Relaxed structures: Ti5Si4

In Ti5Si4, one Si atom in 16 (site 2 of 2) was replaced by Al, Ga or Sb. All runs used one cell of 36 atoms, in which the atoms and the lattice relaxed.

Ti5Si4 (P41212), relaxed in r2SCAN:
{"group": "P4_12_12", "cell": {"a": 6.686, "c": 12.152}, "sites": [["Si", "8b", 0.0455, 0.3005, 0.8131], ["Si", "8b", 0.1426, 0.7944, 0.9226], ["Ti", "4a", 0.1712, 0.1712, 0], ["Ti", "8b", 0.003, 0.3459, 0.2178], ["Ti", "8b", 0.0042, 0.8508, 0.1219]]}

Ti5Si4 (P41212), relaxed in PBEsol:
{"group": "P4_12_12", "cell": {"a": 6.643, "c": 12.078}, "sites": [["Si", "8b", 0.0433, 0.3017, 0.8136], ["Si", "8b", 0.142, 0.7944, 0.9223], ["Ti", "4a", 0.1702, 0.1702, 0], ["Ti", "8b", 0.0029, 0.3445, 0.2182], ["Ti", "8b", 0.0044, 0.8502, 0.1219]]}

Ti5Si4 (P41212), relaxed in HSE06:
{"group": "P4_12_12", "cell": {"a": 6.659, "c": 12.088}, "sites": [["Si", "8b", 0.0449, 0.3007, 0.8136], ["Si", "8b", 0.1425, 0.7951, 0.9223], ["Ti", "4a", 0.1712, 0.1712, 0], ["Ti", "8b", 0.0018, 0.3452, 0.2182], ["Ti", "8b", 0.0038, 0.8502, 0.1221]]}

Ti5Si4 (P41212), relaxed in HISS:
{"group": "P4_12_12", "cell": {"a": 6.631, "c": 12.032}, "sites": [["Si", "8b", 0.0456, 0.3004, 0.8136], ["Si", "8b", 0.1426, 0.7948, 0.9223], ["Ti", "4a", 0.1714, 0.1714, 0], ["Ti", "8b", 0.0015, 0.3452, 0.2181], ["Ti", "8b", 0.0033, 0.8502, 0.1221]]}

Al substituting for Si (site 2 of 2) in Ti5Si4 (P41212), 1 in 16, relaxed in r2SCAN:
36
Lattice="6.6947 -0.0028 0.0016 -0.0028 6.7152 -0.0061 0.003 -0.0112 12.1739" pbc="T T T"
Ti 1.138 1.177 0.013
Ti 3.368 5.676 0.41
Si 1.329 3.663 0.772
Si 5.321 0.947 0.946
Ti 0.017 5.712 1.513
Ti 3.316 2.35 1.569
Si 4.724 4.297 2.113
Si 2.015 0.297 2.268
Ti 0.019 2.312 2.654
Ti 2.201 4.501 3.047
Ti 4.376 6.685 3.432
Si 6.389 4.681 3.82
Si 2.389 1.967 3.985
Ti 4.34 3.372 4.53
Ti 0.997 6.677 4.591
Si 5.739 1.366 5.145
Si 3.045 5.367 5.314
Ti 1.032 3.369 5.696
Ti 5.547 5.553 6.085
Ti 3.364 1.027 6.478
Si 5.346 3.034 6.846
Si 1.379 5.76 7.017
Ti 6.669 1 7.569
Ti 3.376 4.357 7.642
Si 1.975 2.401 8.182
Si 4.685 6.403 8.35
Ti 6.659 4.364 8.668
Ti 4.495 2.198 9.133
Ti 2.341 0.054 9.49
Si 0.313 2.037 9.902
Si 4.314 4.742 10.083
Ti 2.393 3.287 10.621
Ti 5.675 0.069 10.674
Al 0.942 5.316 11.183
Si 3.64 1.311 11.42
Ti 5.636 3.296 11.804

Al substituting for Si (site 2 of 2) in Ti5Si4 (P41212), 1 in 16, relaxed in PBEsol:
36
Lattice="6.6512 -0.0018 0.0024 -0.0018 6.6717 -0.0063 0.0043 -0.0116 12.1018" pbc="T T T"
Ti 1.123 1.164 0.014
Ti 3.349 5.629 0.405
Si 1.313 3.627 0.773
Si 5.286 0.936 0.945
Ti 0.02 5.671 1.505
Ti 3.293 2.332 1.559
Si 4.696 4.264 2.098
Si 2.011 0.281 2.248
Ti 0.02 2.287 2.643
Ti 2.194 4.466 3.029
Ti 4.359 6.641 3.407
Si 6.363 4.643 3.805
Si 2.378 1.955 3.965
Ti 4.317 3.351 4.503
Ti 0.996 6.632 4.563
Si 5.707 1.357 5.111
Si 3.042 5.34 5.276
Ti 1.035 3.348 5.668
Ti 5.52 5.523 6.049
Ti 3.342 1.03 6.435
Si 5.318 3.028 6.811
Si 1.372 5.728 6.979
Ti 6.626 0.999 7.525
Ti 3.357 4.334 7.597
Si 1.963 2.392 8.13
Si 4.651 6.376 8.294
Ti 6.615 4.345 8.618
Ti 4.461 2.191 9.08
Ti 2.318 0.056 9.426
Si 0.299 2.033 9.85
Si 4.284 4.712 10.028
Ti 5.635 0.073 10.611
Ti 2.376 3.264 10.56
Al 0.933 5.282 11.111
Si 3.601 1.292 11.348
Ti 5.589 3.271 11.741

Al substituting for Si (site 2 of 2) in Ti5Si4 (P41212), 1 in 16, relaxed in HSE06:
36
Lattice="6.6686 -0.003 0.0019 -0.003 6.6891 -0.0048 0.0036 -0.0088 12.1089" pbc="T T T"
Ti 1.133 1.174 0.012
Ti 3.369 5.652 0.404
Si 1.32 3.645 0.775
Si 5.304 0.942 0.944
Ti 0.015 5.687 1.513
Ti 3.306 2.339 1.556
Si 4.702 4.28 2.101
Si 2.01 0.292 2.247
Ti 0.009 2.298 2.644
Ti 2.194 4.484 3.031
Ti 4.364 6.667 3.412
Si 6.369 4.66 3.81
Si 2.38 1.964 3.965
Ti 4.327 3.356 4.512
Ti 0.997 6.654 4.563
Si 5.718 1.356 5.114
Si 3.039 5.348 5.279
Ti 1.034 3.348 5.672
Ti 5.527 5.532 6.055
Ti 3.342 1.031 6.439
Si 5.326 3.026 6.817
Si 1.371 5.739 6.985
Ti 6.647 1.001 7.532
Ti 3.361 4.345 7.596
Si 1.971 2.393 8.136
Si 4.663 6.385 8.298
Ti 6.642 4.35 8.622
Ti 4.476 2.19 9.085
Ti 2.331 0.046 9.436
Si 0.306 2.035 9.858
Si 4.297 4.721 10.033
Ti 5.648 0.068 10.614
Ti 2.379 3.281 10.569
Al 0.94 5.304 11.123
Si 3.621 1.307 11.351
Ti 5.608 3.295 11.75

Ga substituting for Si (site 2 of 2) in Ti5Si4 (P41212), 1 in 16, relaxed in r2SCAN:
36
Lattice="6.6944 -0.0004 0.0023 -0.0004 6.7075 -0.003 0.0042 -0.0055 12.1638" pbc="T T T"
Ti 1.137 1.177 0.014
Ti 3.37 5.676 0.413
Si 1.327 3.658 0.775
Si 5.319 0.95 0.946
Ti 0.024 5.71 1.507
Ti 3.317 2.354 1.564
Si 4.73 4.298 2.108
Si 2.016 0.301 2.267
Ti 0.02 2.313 2.649
Ti 2.204 4.502 3.043
Ti 4.379 6.683 3.431
Si 6.392 4.683 3.818
Si 2.391 1.971 3.982
Ti 4.344 3.373 4.527
Ti 1.001 6.674 4.592
Si 5.741 1.37 5.141
Si 3.048 5.366 5.312
Ti 1.035 3.368 5.694
Ti 5.552 5.551 6.083
Ti 3.367 1.032 6.473
Si 5.351 3.035 6.842
Si 1.381 5.752 7.02
Ti 6.67 1.001 7.564
Ti 3.38 4.353 7.633
Si 1.975 2.4 8.18
Si 4.687 6.399 8.35
Ti 6.659 4.361 8.679
Ti 4.496 2.199 9.125
Ti 2.338 0.047 9.494
Si 0.309 2.027 9.894
Si 4.31 4.733 10.07
Ti 2.375 3.3 10.614
Ti 5.682 0.054 10.674
Ga 0.956 5.335 11.181
Si 3.643 1.321 11.407
Ti 5.638 3.302 11.788

Ga substituting for Si (site 2 of 2) in Ti5Si4 (P41212), 1 in 16, relaxed in PBEsol:
36
Lattice="6.6506 0.0002 0.0028 0.0002 6.6634 -0.0032 0.0051 -0.0058 12.0911" pbc="T T T"
Ti 1.123 1.163 0.014
Ti 3.348 5.628 0.405
Si 1.311 3.621 0.776
Si 5.284 0.939 0.944
Ti 0.026 5.669 1.498
Ti 3.293 2.335 1.554
Si 4.701 4.265 2.092
Si 2.011 0.285 2.247
Ti 0.02 2.288 2.639
Ti 2.197 4.466 3.025
Ti 4.361 6.639 3.405
Si 6.366 4.645 3.802
Si 2.38 1.958 3.962
Ti 4.321 3.353 4.5
Ti 1 6.629 4.564
Si 5.709 1.361 5.107
Si 3.043 5.339 5.274
Ti 1.038 3.346 5.665
Ti 5.523 5.521 6.047
Ti 3.345 1.035 6.429
Si 5.324 3.03 6.808
Si 1.373 5.719 6.981
Ti 6.626 0.999 7.52
Ti 3.36 4.329 7.589
Si 1.962 2.39 8.128
Si 4.651 6.371 8.293
Ti 6.617 4.344 8.634
Ti 4.461 2.192 9.072
Ti 2.313 0.046 9.431
Si 0.294 2.021 9.841
Si 4.278 4.703 10.014
Ti 5.642 0.055 10.609
Ti 2.356 3.277 10.551
Ga 0.947 5.299 11.113
Si 3.605 1.304 11.333
Ti 5.594 3.28 11.722

Ga substituting for Si (site 2 of 2) in Ti5Si4 (P41212), 1 in 16, relaxed in HSE06:
36
Lattice="6.6688 -0.0012 0.003 -0.0013 6.6833 -0.0024 0.0054 -0.0045 12.0996" pbc="T T T"
Ti 1.133 1.175 0.015
Ti 3.37 5.653 0.408
Si 1.318 3.639 0.78
Si 5.302 0.944 0.944
Ti 0.021 5.686 1.507
Ti 3.307 2.342 1.552
Si 4.709 4.28 2.095
Si 2.011 0.295 2.247
Ti 0.009 2.299 2.64
Ti 2.197 4.485 3.027
Ti 4.366 6.667 3.41
Si 6.373 4.663 3.809
Si 2.383 1.968 3.963
Ti 4.331 3.358 4.508
Ti 1.001 6.653 4.564
Si 5.721 1.36 5.111
Si 3.041 5.347 5.277
Ti 1.038 3.348 5.671
Ti 5.531 5.531 6.053
Ti 3.345 1.035 6.433
Si 5.331 3.026 6.814
Si 1.373 5.733 6.988
Ti 6.649 1.002 7.528
Ti 3.365 4.341 7.588
Si 1.972 2.393 8.134
Si 4.666 6.382 8.298
Ti 6.641 4.346 8.633
Ti 4.478 2.191 9.079
Ti 2.328 0.04 9.438
Si 0.303 2.025 9.851
Si 4.293 4.713 10.021
Ti 5.654 0.054 10.613
Ti 2.363 3.29 10.563
Ga 0.951 5.32 11.119
Si 3.623 1.315 11.34
Ti 5.611 3.3 11.733

Sb substituting for Si (site 2 of 2) in Ti5Si4 (P41212), 1 in 16, relaxed in r2SCAN:
36
Lattice="6.7126 -0.0116 -0.0022 -0.0116 6.7407 -0.0153 -0.004 -0.0279 12.2156" pbc="T T T"
Ti 1.134 1.2 0.021
Ti 3.397 5.706 0.423
Si 1.32 3.607 0.853
Si 5.331 0.926 0.953
Ti 0.014 5.72 1.529
Ti 3.331 2.339 1.584
Si 4.732 4.298 2.12
Si 2.016 0.293 2.288
Ti 6.703 2.283 2.691
Ti 2.202 4.517 3.055
Ti 4.381 6.695 3.43
Si 6.401 4.679 3.831
Si 2.388 1.967 4.004
Ti 4.346 3.374 4.536
Ti 0.988 6.695 4.603
Si 5.75 1.356 5.157
Si 3.045 5.381 5.322
Ti 1.025 3.379 5.712
Ti 5.557 5.557 6.089
Ti 3.369 1.024 6.493
Si 5.344 3.023 6.849
Si 1.373 5.777 7.03
Ti 6.69 0.998 7.577
Ti 3.384 4.368 7.646
Si 1.969 2.425 8.197
Si 4.703 6.408 8.344
Ti 6.647 4.347 8.67
Ti 4.494 2.189 9.149
Ti 2.395 0.116 9.451
Si 0.301 2.019 9.92
Si 4.313 4.72 10.077
Ti 5.618 0.072 10.692
Ti 2.392 3.246 10.664
Sb 0.947 5.358 11.169
Si 3.642 1.306 11.473
Ti 5.622 3.257 11.855

Sb substituting for Si (site 2 of 2) in Ti5Si4 (P41212), 1 in 16, relaxed in PBEsol:
36
Lattice="6.6676 -0.0112 -0.002 -0.0112 6.6959 -0.0149 -0.0037 -0.0271 12.1391" pbc="T T T"
Ti 1.121 1.185 0.019
Ti 3.372 5.655 0.412
Si 1.303 3.572 0.854
Si 5.296 0.917 0.951
Ti 0.015 5.678 1.518
Ti 3.306 2.32 1.573
Si 4.7 4.265 2.103
Si 2.01 0.277 2.265
Ti 6.659 2.26 2.678
Ti 2.193 4.481 3.037
Ti 4.36 6.651 3.404
Si 6.373 4.64 3.813
Si 2.375 1.955 3.983
Ti 4.32 3.353 4.508
Ti 0.985 6.649 4.573
Si 5.715 1.346 5.122
Si 3.039 5.353 5.282
Ti 1.027 3.358 5.682
Ti 5.527 5.526 6.051
Ti 3.345 1.027 6.447
Si 5.315 3.018 6.814
Si 1.364 5.744 6.989
Ti 6.645 0.996 7.531
Ti 3.362 4.345 7.6
Si 1.957 2.413 8.143
Si 4.665 6.38 8.285
Ti 6.607 4.332 8.624
Ti 4.458 2.181 9.094
Ti 2.368 0.111 9.389
Si 0.285 2.015 9.865
Si 4.281 4.69 10.02
Ti 5.579 0.074 10.623
Ti 2.373 3.226 10.597
Sb 0.936 5.32 11.1
Si 3.602 1.287 11.395
Ti 5.578 3.24 11.784

Sb substituting for Si (site 2 of 2) in Ti5Si4 (P41212), 1 in 16, relaxed in HSE06:
36
Lattice="6.6825 -0.0118 -0.0019 -0.0118 6.7101 -0.0132 -0.0035 -0.0242 12.1566" pbc="T T T"
Ti 1.128 1.192 0.02
Ti 3.386 5.672 0.415
Si 1.314 3.588 0.855
Si 5.311 0.92 0.951
Ti 0.013 5.692 1.527
Ti 3.319 2.327 1.573
Si 4.709 4.278 2.107
Si 2.009 0.29 2.27
Ti 6.664 2.271 2.684
Ti 2.194 4.497 3.041
Ti 4.368 6.674 3.409
Si 6.378 4.658 3.822
Si 2.379 1.963 3.988
Ti 4.331 3.356 4.517
Ti 0.988 6.67 4.58
Si 5.725 1.347 5.131
Si 3.036 5.359 5.291
Ti 1.027 3.358 5.691
Ti 5.534 5.534 6.063
Ti 3.346 1.026 6.455
Si 5.32 3.015 6.823
Si 1.363 5.754 7.001
Ti 6.663 0.998 7.544
Ti 3.365 4.355 7.609
Si 1.965 2.416 8.156
Si 4.68 6.385 8.299
Ti 6.624 4.335 8.636
Ti 4.472 2.182 9.106
Ti 2.378 0.107 9.399
Si 0.295 2.013 9.878
Si 4.29 4.698 10.035
Ti 5.59 0.07 10.637
Ti 2.374 3.238 10.615
Sb 0.94 5.339 11.121
Si 3.622 1.303 11.411
Ti 5.594 3.255 11.805

Sb substituting for Si (site 2 of 2) in Ti5Si4 (P41212), 1 in 16, relaxed in HISS:
36
Lattice="6.6528 -0.0116 -0.0013 -0.0116 6.6797 -0.0119 -0.0024 -0.0217 12.1042" pbc="T T T"
Ti 1.123 1.189 0.022
Ti 3.374 5.645 0.415
Si 5.285 0.917 0.946
Si 1.312 3.577 0.851
Ti 0.012 5.669 1.523
Ti 3.308 2.318 1.566
Si 4.691 4.26 2.1
Si 2 0.293 2.262
Ti 6.632 2.262 2.67
Ti 2.184 4.478 3.029
Ti 4.35 6.647 3.398
Si 6.346 4.639 3.807
Si 2.368 1.953 3.971
Ti 4.312 3.339 4.498
Ti 0.984 6.643 4.561
Si 5.7 1.344 5.111
Si 3.02 5.334 5.27
Ti 1.024 3.34 5.667
Ti 5.509 5.509 6.038
Ti 3.329 1.022 6.428
Si 5.295 2.998 6.794
Si 1.36 5.728 6.972
Ti 6.637 0.994 7.513
Ti 3.348 4.336 7.577
Si 1.955 2.405 8.122
Si 4.662 6.353 8.266
Ti 6.596 4.316 8.6
Ti 4.453 2.173 9.067
Ti 2.368 0.104 9.362
Si 0.298 2.003 9.835
Si 4.271 4.681 9.993
Ti 5.566 0.069 10.592
Ti 2.363 3.229 10.569
Sb 0.936 5.316 11.077
Si 3.612 1.303 11.362
Ti 5.571 3.247 11.754
